Computed properties of TaTiMo10 (C2/m)

TaTiMo10 was built from VMo5 (Cmmm) by replacing V by Ti, then replacing 50% of the Ti by Ta in an ordered pattern.

How was it computed?
r2SCAN: meta-GGA DFT (our DFT code), gave the structure
HSE06: hybrid DFT (our DFT code), relaxed for itself
PBEsol: plane-wave DFT (our DFT code), relaxed for itself

Computing times, on virtual CPUs of a shared AMD EPYC server
Method | k-points | One run
r2SCAN (our DFT code) | 6×5×5 | 76 s on 1 CPU
PBEsol (our DFT code) | 6×5×5 | 53 s on 1 CPU
MS0 (VASP) | 6×5×5 | not given
r2SCAN+SOC (our DFT code) | 6×5×5 | 68 s on 4 CPUs
HSE03 (our DFT code) | 6×5×5 | 63 s on 6 CPUs
HSE06 (our DFT code) | 6×5×5 | 66 s on 6 CPUs
One run is the wall time to compute the 12-atom cell from scratch, at fixed geometry with those k-points, plus any analysis of its bands, orbitals and charges, which differs between methods.

HSE06 tends to make a metal's bands too wide and its moments too large, so a GGA is often nearer to measurement. The density of states is a broadened average over interpolated bands, and can be 20% or more from the value at the Fermi level itself. The k-mesh alone can make changes of about 3% in the density of states, so its trend here is hardly resolved.

What does the calculation predict?
Property | r2SCAN | HSE06 | PBEsol
Formation energy (eV/atom) | −0.110 | −0.107 | −0.112
Volume per atom (Å³) | 15.78 | 15.57 | 15.46
Bulk modulus (GPa) | n/a | n/a | 260
Density of states within 0.4 eV of E_F (states/eV per atom) | 0.48 | 0.38 | 0.51
Shear modulus (GPa) | n/a | n/a | 111
Debye temperature from elasticity (K) | n/a | n/a | 432

It has no band gap in r2SCAN, and the states at the Fermi level are mainly Mo d. It has none in HSE03 or HSE06 either.

What is known of its stability?
At 0 K, r2SCAN finds no imaginary vibration at the zone centre.

Where are the atoms?
data_TaTiMo10
_symmetry_space_group_name_H-M 'C2/m'
_symmetry_Int_Tables_number 12
_cell_length_a 8.939
_cell_length_b 8.926
_cell_length_c 5.25
_cell_angle_alpha 90
_cell_angle_beta 115.28
_cell_angle_gamma 90
loop_
_atom_site_label
_atom_site_fract_x
_atom_site_fract_y
_atom_site_fract_z
Ta1 0 0 0
Ti1 0 0.5 0
Mo1 0.25 0.25 0
Mo2 0.3354 0 0.3393
Mo3 0.1661 0 0.6617
Mo4 0.0841 0.2506 0.336